Relaxed structures: In3GaPAs3

In In3GaPAs3, every P atom was replaced by N or Sb. Each began in the structure of In3GaPAs3, and the atoms and the lattice relaxed within its symmetry.

In3GaPAs3 (Amm2), relaxed in r2SCAN (our DFT code):
{"group": "Amm2", "cell": {"a": 4.196, "b": 8.427, "c": 11.919}, "sites": [["As", "2a", 0, 0, 0.0007], ["As", "4e", 0.5, 0.2392, 0.2553], ["Ga", "2b", 0.5, 0, 0.3787], ["In", "2b", 0.5, 0, 0.8739], ["In", "4d", 0, 0.2447, 0.6229], ["P", "2a", 0, 0, 0.4904]]}

In3GaPAs3 (Amm2), relaxed in SOGGA11 (VASP):
{"group": "Amm2", "cell": {"a": 4.207, "b": 8.478, "c": 11.969}, "sites": [["As", "2a", 0, 0, 0.0043], ["As", "4e", 0.5, 0.2393, 0.2561], ["Ga", "2b", 0.5, 0, 0.3768], ["In", "2b", 0.5, 0, 0.8758], ["In", "4d", 0, 0.2399, 0.6225], ["P", "2a", 0, 0, 0.4858]]}

In3GaPAs3 (Amm2), relaxed in HSE06 (our DFT code):
{"group": "Amm2", "cell": {"a": 4.198, "b": 8.429, "c": 11.92}, "sites": [["As", "2a", 0, 0, 0.0006], ["As", "4e", 0.5, 0.2397, 0.255], ["Ga", "2b", 0.5, 0, 0.3788], ["In", "2b", 0.5, 0, 0.8739], ["In", "4d", 0, 0.2447, 0.6229], ["P", "2a", 0, 0, 0.4908]]}

In3GaPAs3 (Amm2), relaxed in LDA (CP2K):
{"group": "Amm2", "cell": {"a": 4.152, "b": 8.346, "c": 11.803}, "sites": [["As", "2a", 0, 0, 0.0007], ["As", "4e", 0.5, 0.239, 0.2552], ["Ga", "2b", 0.5, 0, 0.3794], ["In", "2b", 0.5, 0, 0.8734], ["In", "4d", 0, 0.2443, 0.6228], ["P", "2a", 0, 0, 0.4905]]}

In3GaNAs3 (Amm2), unstable to distortion according to a learned potential, relaxed in PBEsol (our DFT code):
{"group": "Amm2", "cell": {"a": 3.969, "b": 8.181, "c": 11.457}, "sites": [["As", "2a", 0, 0, 0.004], ["As", "4e", 0.5, 0.2295, 0.2552], ["Ga", "2b", 0.5, 0, 0.4061], ["In", "2b", 0.5, 0, 0.8645], ["In", "4d", 0, 0.2192, 0.6101], ["N", "2a", 0, 0, 0.4947]]}

In3GaNAs3 (Amm2), unstable to distortion according to a learned potential, relaxed in HSE06 (our DFT code):
{"group": "Amm2", "cell": {"a": 4.016, "b": 8.195, "c": 11.456}, "sites": [["As", "2a", 0, 0, 0.0049], ["As", "4e", 0.5, 0.2345, 0.2548], ["Ga", "2b", 0.5, 0, 0.3999], ["In", "2b", 0.5, 0, 0.8695], ["In", "4d", 0, 0.2196, 0.6106], ["N", "2a", 0, 0, 0.495]]}

In3GaSbAs3 (Amm2), relaxed in SCAN0 (VASP):
{"group": "Amm2", "cell": {"a": 4.286, "b": 8.539, "c": 12.109}, "sites": [["As", "2a", 0, 0, 0.9988], ["As", "4e", 0.5, 0.2403, 0.2543], ["Ga", "2b", 0.5, 0, 0.3672], ["In", "2b", 0.5, 0, 0.875], ["In", "4d", 0, 0.2413, 0.1294], ["Sb", "2a", 0, 0, 0.4916]]}
